Relaxed structures: BaMgSi

In BaMgSi, every Mg atom was replaced by Be, Ca or Sr. Each began in the structure of BaMgSi, and the atoms and the lattice relaxed within its symmetry.

BaBeSi (Pnma), relaxed in PBEsol (VASP):
{"group": "Pnma", "cell": {"a": 7.628, "b": 3.888, "c": 9.904}, "sites": [["Ba", "4c", 0.0007, 0.25, 0.8098], ["Be", "4c", 0.0799, 0.25, 0.492], ["Si", "4c", 0.2046, 0.75, 0.5632]]}

BaBeSi (Pnma), relaxed in LDA (GPAW):
{"group": "Pnma", "cell": {"a": 7.572, "b": 3.858, "c": 9.845}, "sites": [["Ba", "4c", 0.0022, 0.25, 0.8104], ["Be", "4c", 0.0795, 0.25, 0.4922], ["Si", "4c", 0.204, 0.75, 0.5636]]}

BaCaSi (Pnma), relaxed in LDA (GPAW):
{"group": "Pnma", "cell": {"a": 8.377, "b": 4.94, "c": 8.905}, "sites": [["Ba", "4c", 0.028, 0.25, 0.826], ["Ca", "4c", 0.1413, 0.25, 0.4247], ["Si", "4c", 0.2173, 0.75, 0.6101]]}

BaSrSi (Pnma), relaxed in LDA (GPAW):
{"group": "Pnma", "cell": {"a": 8.332, "b": 5.093, "c": 9.445}, "sites": [["Ba", "4c", 0.027, 0.25, 0.8248], ["Si", "4c", 0.2348, 0.75, 0.6061], ["Sr", "4c", 0.145, 0.25, 0.4217]]}
